Relaxed structures: CdTe

In CdTe, one Cd atom in 18 was replaced by Fe or Sn. All runs used one cell of 36 atoms, in which the atoms and the lattice relaxed.

Fe substituting for Cd in CdTe (P63mc), 1 in 18, spin-polarized, relaxed in r2SCAN (our DFT code):
{"group": "R3m", "cell": {"a": 13.838, "c": 22.705}, "sites": [["Cd", "3a", 0, 0, 0.1114], ["Cd", "3a", 0, 0, 0.4442], ["Cd", "9b", 0.1097, 0.2195, 0.6127], ["Cd", "9b", 0.1103, 0.2207, 0.9421], ["Cd", "9b", 0.1106, 0.5553, 0.9445], ["Cd", "18c", 0.0001, 0.3315, 0.778], ["Fe", "3a", 0, 0, 0.7783], ["Te", "3a", 0, 0, 0.3195], ["Te", "3a", 0, 0, 0.6606], ["Te", "3a", 0, 0, 0.9866], ["Te", "9b", 0.1051, 0.2102, 0.8167], ["Te", "9b", 0.1105, 0.5552, 0.8195], ["Te", "9b", 0.1109, 0.2218, 0.4875], ["Te", "18c", 0.0004, 0.3327, 0.986]]}

Fe substituting for Cd in CdTe (P63mc), 1 in 18, spin-polarized, relaxed in PBEsol (our DFT code):
{"group": "R3m", "cell": {"a": 13.68, "c": 22.451}, "sites": [["Cd", "3a", 0, 0, 0.1115], ["Cd", "3a", 0, 0, 0.444], ["Cd", "9b", 0.1094, 0.2188, 0.6129], ["Cd", "9b", 0.1102, 0.2204, 0.9416], ["Cd", "9b", 0.1104, 0.5552, 0.9446], ["Cd", "18c", 0.0002, 0.3312, 0.7781], ["Fe", "3a", 0, 0, 0.7784], ["Te", "3a", 0, 0, 0.3194], ["Te", "3a", 0, 0, 0.6623], ["Te", "3a", 0, 0, 0.9866], ["Te", "9b", 0.1038, 0.2076, 0.8161], ["Te", "9b", 0.1104, 0.5552, 0.8196], ["Te", "9b", 0.1109, 0.2217, 0.4877], ["Te", "18c", 0.0004, 0.3325, 0.986]]}

Fe substituting for Cd in CdTe (P63mc), 1 in 18, spin-polarized, relaxed in r2SCAN+rVV10 (our DFT code):
{"group": "R3m", "cell": {"a": 13.748, "c": 22.579}, "sites": [["Cd", "3a", 0, 0, 0.1107], ["Cd", "3a", 0, 0, 0.778], ["Cd", "9b", 0.1096, 0.2193, 0.2792], ["Cd", "9b", 0.1104, 0.2207, 0.6086], ["Cd", "9b", 0.1105, 0.5552, 0.6112], ["Cd", "18c", 0.0002, 0.3317, 0.4446], ["Fe", "3a", 0, 0, 0.445], ["Te", "3a", 0, 0, 0.3275], ["Te", "3a", 0, 0, 0.6533], ["Te", "3a", 0, 0, 0.9862], ["Te", "9b", 0.105, 0.2101, 0.4834], ["Te", "9b", 0.1105, 0.5553, 0.4863], ["Te", "9b", 0.1109, 0.2218, 0.1542], ["Te", "18c", 0.0004, 0.3325, 0.6528]]}

Sn substituting for Cd in CdTe (P63mc), 1 in 18, relaxed in r2SCAN (our DFT code):
{"group": "R3m", "cell": {"a": 13.945, "c": 22.981}, "sites": [["Cd", "3a", 0, 0, 0.112], ["Cd", "3a", 0, 0, 0.4445], ["Cd", "9b", 0.1079, 0.5539, 0.2737], ["Cd", "9b", 0.1087, 0.5544, 0.6155], ["Cd", "9b", 0.1111, 0.2221, 0.2779], ["Cd", "18c", 0.0001, 0.3318, 0.1109], ["Sn", "3a", 0, 0, 0.7754], ["Te", "3a", 0, 0, 0.3197], ["Te", "3a", 0, 0, 0.6399], ["Te", "3a", 0, 0, 0.9876], ["Te", "9b", 0.0993, 0.5496, 0.4917], ["Te", "9b", 0.1094, 0.5547, 0.1502], ["Te", "9b", 0.1111, 0.2222, 0.1536], ["Te", "18c", 0.0022, 0.3355, 0.3203]]}

Sn substituting for Cd in CdTe (P63mc), 1 in 18, relaxed in PBEsol (our DFT code):
{"group": "R3m", "cell": {"a": 13.803, "c": 22.728}, "sites": [["Cd", "3a", 0, 0, 0.1118], ["Cd", "3a", 0, 0, 0.4445], ["Cd", "9b", 0.1077, 0.5539, 0.274], ["Cd", "9b", 0.1088, 0.5544, 0.6154], ["Cd", "9b", 0.111, 0.2219, 0.2777], ["Cd", "18c", 0.0005, 0.3321, 0.1108], ["Sn", "3a", 0, 0, 0.7758], ["Te", "3a", 0, 0, 0.3198], ["Te", "3a", 0, 0, 0.6406], ["Te", "3a", 0, 0, 0.9874], ["Te", "9b", 0.0987, 0.5493, 0.4916], ["Te", "9b", 0.1096, 0.5548, 0.1504], ["Te", "9b", 0.1111, 0.2221, 0.1534], ["Te", "18c", 0.0022, 0.3353, 0.3202]]}

Sn substituting for Cd in CdTe (P63mc), 1 in 18, relaxed in r2SCAN+rVV10 (our DFT code):
{"group": "R3m", "cell": {"a": 13.845, "c": 22.874}, "sites": [["Cd", "3a", 0, 0, 0.1124], ["Cd", "3a", 0, 0, 0.4445], ["Cd", "9b", 0.1074, 0.5537, 0.273], ["Cd", "9b", 0.1088, 0.5544, 0.6161], ["Cd", "9b", 0.111, 0.2221, 0.2778], ["Cd", "18c", 0.002, 0.3347, 0.7775], ["Sn", "3a", 0, 0, 0.7743], ["Te", "3a", 0, 0, 0.3198], ["Te", "3a", 0, 0, 0.6387], ["Te", "3a", 0, 0, 0.9882], ["Te", "9b", 0.1004, 0.5502, 0.4924], ["Te", "9b", 0.1091, 0.5545, 0.1498], ["Te", "9b", 0.1108, 0.5554, 0.8204], ["Te", "18c", 0.0025, 0.3358, 0.3205]]}

Sn substituting for Cd in CdTe (P63mc), 1 in 18, relaxed in HSE06 (VASP):
{"group": "R3m", "cell": {"a": 13.958, "c": 22.943}, "sites": [["Cd", "3a", 0, 0, 0.1117], ["Cd", "3a", 0, 0, 0.4447], ["Cd", "9b", 0.1081, 0.554, 0.2742], ["Cd", "9b", 0.1087, 0.5544, 0.6151], ["Cd", "9b", 0.111, 0.222, 0.2779], ["Cd", "18c", 0.0006, 0.3321, 0.1109], ["Sn", "3a", 0, 0, 0.7762], ["Te", "3a", 0, 0, 0.3197], ["Te", "3a", 0, 0, 0.6408], ["Te", "3a", 0, 0, 0.9871], ["Te", "9b", 0.0986, 0.5493, 0.4912], ["Te", "9b", 0.1096, 0.5548, 0.1504], ["Te", "9b", 0.111, 0.222, 0.1535], ["Te", "18c", 0.002, 0.3352, 0.3202]]}

Sn substituting for Cd in CdTe (P63mc), 1 in 18, relaxed in LDA (CP2K):
{"group": "R3m", "cell": {"a": 13.705, "c": 22.629}, "sites": [["Cd", "3a", 0, 0, 0.112], ["Cd", "3a", 0, 0, 0.4444], ["Cd", "9b", 0.1075, 0.5538, 0.2737], ["Cd", "9b", 0.1089, 0.5544, 0.6155], ["Cd", "9b", 0.111, 0.222, 0.2777], ["Cd", "18c", 0, 0.3319, 0.1108], ["Sn", "3a", 0, 0, 0.7751], ["Te", "3a", 0, 0, 0.3198], ["Te", "3a", 0, 0, 0.6404], ["Te", "3a", 0, 0, 0.9878], ["Te", "9b", 0.1001, 0.55, 0.4918], ["Te", "9b", 0.1096, 0.5548, 0.1504], ["Te", "9b", 0.111, 0.5555, 0.8202], ["Te", "18c", 0.0023, 0.3354, 0.3203]]}
